Relaxed structures: Ir

Biaxial strain was applied to pure Ir in the (111) plane. Positive strain is tensile. The atoms and the rest of the lattice relaxed, so that the only stress is the imposed one.

Ir (Fm-3m), -0.75% biaxial strain in the (111) plane, relaxed in PBE (Quantum ESPRESSO):
{"group": "R-3m", "cell": {"a": 2.716, "c": 6.732}, "sites": [["Ir", "3a", 0, 0, 0]]}

Ir (Fm-3m), -0.75% biaxial strain in the (111) plane, relaxed in LDA (VASP):
{"group": "R-3m", "cell": {"a": 2.684, "c": 6.651}, "sites": [["Ir", "3a", 0, 0, 0]]}

Ir (Fm-3m), -0.75% biaxial strain in the (111) plane, relaxed in LAK (VASP):
{"group": "R-3m", "cell": {"a": 2.724, "c": 6.749}, "sites": [["Ir", "3a", 0, 0, 0]]}

Ir (Fm-3m), +0.75% biaxial strain in the (111) plane, relaxed in PBE (Quantum ESPRESSO):
{"group": "R-3m", "cell": {"a": 2.757, "c": 6.678}, "sites": [["Ir", "3a", 0, 0, 0]]}

Ir (Fm-3m), +0.75% biaxial strain in the (111) plane, relaxed in LDA (VASP):
{"group": "R-3m", "cell": {"a": 2.724, "c": 6.595}, "sites": [["Ir", "3a", 0, 0, 0]]}

Ir (Fm-3m), +0.75% biaxial strain in the (111) plane, relaxed in LAK (VASP):
{"group": "R-3m", "cell": {"a": 2.765, "c": 6.698}, "sites": [["Ir", "3a", 0, 0, 0]]}

Ir (Fm-3m), +1.5% biaxial strain in the (111) plane, relaxed in PBE (Quantum ESPRESSO):
{"group": "R-3m", "cell": {"a": 2.778, "c": 6.651}, "sites": [["Ir", "3a", 0, 0, 0]]}

Ir (Fm-3m), +1.5% biaxial strain in the (111) plane, relaxed in LDA (VASP):
{"group": "R-3m", "cell": {"a": 2.744, "c": 6.567}, "sites": [["Ir", "3a", 0, 0, 0]]}

Ir (Fm-3m), +1.5% biaxial strain in the (111) plane, relaxed in LAK (VASP):
{"group": "R-3m", "cell": {"a": 2.786, "c": 6.672}, "sites": [["Ir", "3a", 0, 0, 0]]}

Ir (Fm-3m), +1.5% biaxial strain in the (111) plane, other dimensions held, relaxed in PBE (Quantum ESPRESSO):
{"group": "R-3m", "cell": {"a": 2.778, "c": 6.704}, "sites": [["Ir", "3a", 0, 0, 0]]}

Ir (Fm-3m), +1.5% biaxial strain in the (111) plane, other dimensions held, relaxed in LDA (VASP):
{"group": "R-3m", "cell": {"a": 2.744, "c": 6.623}, "sites": [["Ir", "3a", 0, 0, 0]]}

Ir (Fm-3m), +1.5% biaxial strain in the (111) plane, other dimensions held, relaxed in LAK (VASP):
{"group": "R-3m", "cell": {"a": 2.786, "c": 6.723}, "sites": [["Ir", "3a", 0, 0, 0]]}
